Relaxed structures: NpN2

In NpN2, every Np atom was replaced by Y, La or Lu. Each began in the structure of NpN2, and the atoms and the lattice relaxed within its symmetry.

NpN2 (Fm-3m), spin-polarized, relaxed in PBEsol (our DFT code):
{"group": "Fm-3m", "cell": {"a": 5.165}, "sites": [["N", "8c", 0.25, 0.25, 0.25], ["Np", "4a", 0, 0, 0]]}

NpN2 (Fm-3m), spin-polarized, relaxed in LDA (our DFT code):
{"group": "Fm-3m", "cell": {"a": 5.136}, "sites": [["N", "8c", 0.25, 0.25, 0.25], ["Np", "4a", 0, 0, 0]]}

NpN2 (Fm-3m), spin-polarized, relaxed in r2SCAN (VASP):
{"group": "Fm-3m", "cell": {"a": 5.222}, "sites": [["N", "8c", 0.25, 0.25, 0.25], ["Np", "4a", 0, 0, 0]]}

NpN2 (Fm-3m), spin-polarized, relaxed in rMS-RPBEl (VASP):
{"group": "Fm-3m", "cell": {"a": 5.194}, "sites": [["N", "8c", 0.25, 0.25, 0.25], ["Np", "4a", 0, 0, 0]]}

NpN2 (Fm-3m), spin-polarized, relaxed in HSE06 (our DFT code):
{"group": "Fm-3m", "cell": {"a": 5.211}, "sites": [["N", "8c", 0.25, 0.25, 0.25], ["Np", "4a", 0, 0, 0]]}

YN2 (Fm-3m), unstable to distortion according to a learned potential, relaxed in PBEsol (our DFT code):
{"group": "Fm-3m", "cell": {"a": 5.451}, "sites": [["N", "8c", 0.25, 0.25, 0.25], ["Y", "4a", 0, 0, 0]]}

YN2 (Fm-3m), unstable to distortion according to a learned potential, relaxed in LDA (our DFT code):
{"group": "Fm-3m", "cell": {"a": 5.403}, "sites": [["N", "8c", 0.25, 0.25, 0.25], ["Y", "4a", 0, 0, 0]]}

YN2 (Fm-3m), unstable to distortion according to a learned potential, relaxed in r2SCAN (VASP):
{"group": "Fm-3m", "cell": {"a": 5.508}, "sites": [["N", "8c", 0.25, 0.25, 0.25], ["Y", "4a", 0, 0, 0]]}

YN2 (Fm-3m), unstable to distortion according to a learned potential, relaxed in rMS-RPBEl (VASP):
{"group": "Fm-3m", "cell": {"a": 5.537}, "sites": [["N", "8c", 0.25, 0.25, 0.25], ["Y", "4a", 0, 0, 0]]}

YN2 (Fm-3m), unstable to distortion according to a learned potential, relaxed in HSE06 (our DFT code):
{"group": "Fm-3m", "cell": {"a": 5.486}, "sites": [["N", "8c", 0.25, 0.25, 0.25], ["Y", "4a", 0, 0, 0]]}

LaN2 (Fm-3m), relaxed in PBEsol (our DFT code):
{"group": "Fm-3m", "cell": {"a": 5.753}, "sites": [["La", "4a", 0, 0, 0], ["N", "8c", 0.25, 0.25, 0.25]]}

LaN2 (Fm-3m), relaxed in LDA (our DFT code):
{"group": "Fm-3m", "cell": {"a": 5.704}, "sites": [["La", "4a", 0, 0, 0], ["N", "8c", 0.25, 0.25, 0.25]]}

LaN2 (Fm-3m), relaxed in rMS-RPBEl (VASP):
{"group": "Fm-3m", "cell": {"a": 5.842}, "sites": [["La", "4a", 0, 0, 0], ["N", "8c", 0.25, 0.25, 0.25]]}

LaN2 (Fm-3m), relaxed in HSE06 (our DFT code):
{"group": "Fm-3m", "cell": {"a": 5.811}, "sites": [["La", "4a", 0, 0, 0], ["N", "8c", 0.25, 0.25, 0.25]]}

LuN2 (Fm-3m), unstable to distortion according to a learned potential, relaxed in PBEsol (our DFT code):
{"group": "Fm-3m", "cell": {"a": 5.289}, "sites": [["Lu", "4a", 0, 0, 0], ["N", "8c", 0.25, 0.25, 0.25]]}

LuN2 (Fm-3m), unstable to distortion according to a learned potential, relaxed in LDA (our DFT code):
{"group": "Fm-3m", "cell": {"a": 5.234}, "sites": [["Lu", "4a", 0, 0, 0], ["N", "8c", 0.25, 0.25, 0.25]]}

LuN2 (Fm-3m), unstable to distortion according to a learned potential, relaxed in r2SCAN (VASP):
{"group": "Fm-3m", "cell": {"a": 5.352}, "sites": [["Lu", "4a", 0, 0, 0], ["N", "8c", 0.25, 0.25, 0.25]]}

LuN2 (Fm-3m), unstable to distortion according to a learned potential, relaxed in rMS-RPBEl (VASP):
{"group": "Fm-3m", "cell": {"a": 5.385}, "sites": [["Lu", "4a", 0, 0, 0], ["N", "8c", 0.25, 0.25, 0.25]]}

LuN2 (Fm-3m), unstable to distortion according to a learned potential, relaxed in HSE06 (our DFT code):
{"group": "Fm-3m", "cell": {"a": 5.365}, "sites": [["Lu", "4a", 0, 0, 0], ["N", "8c", 0.25, 0.25, 0.25]]}

LuN2 (Fm-3m), held on the lattice of NpN2, relaxed in PBEsol (our DFT code):
{"group": "Fm-3m", "cell": {"a": 5.165}, "sites": [["Lu", "4a", 0, 0, 0], ["N", "8c", 0.25, 0.25, 0.25]]}

LuN2 (Fm-3m), held on the lattice of NpN2, relaxed in LDA (our DFT code):
{"group": "Fm-3m", "cell": {"a": 5.136}, "sites": [["Lu", "4a", 0, 0, 0], ["N", "8c", 0.25, 0.25, 0.25]]}

LuN2 (Fm-3m), held on the lattice of NpN2, relaxed in r2SCAN (VASP):
{"group": "Fm-3m", "cell": {"a": 5.222}, "sites": [["Lu", "4a", 0, 0, 0], ["N", "8c", 0.25, 0.25, 0.25]]}

LuN2 (Fm-3m), held on the lattice of NpN2, relaxed in rMS-RPBEl (VASP):
{"group": "Fm-3m", "cell": {"a": 5.194}, "sites": [["Lu", "4a", 0, 0, 0], ["N", "8c", 0.25, 0.25, 0.25]]}

LuN2 (Fm-3m), held on the lattice of NpN2, relaxed in HSE06 (our DFT code):
{"group": "Fm-3m", "cell": {"a": 5.211}, "sites": [["Lu", "4a", 0, 0, 0], ["N", "8c", 0.25, 0.25, 0.25]]}
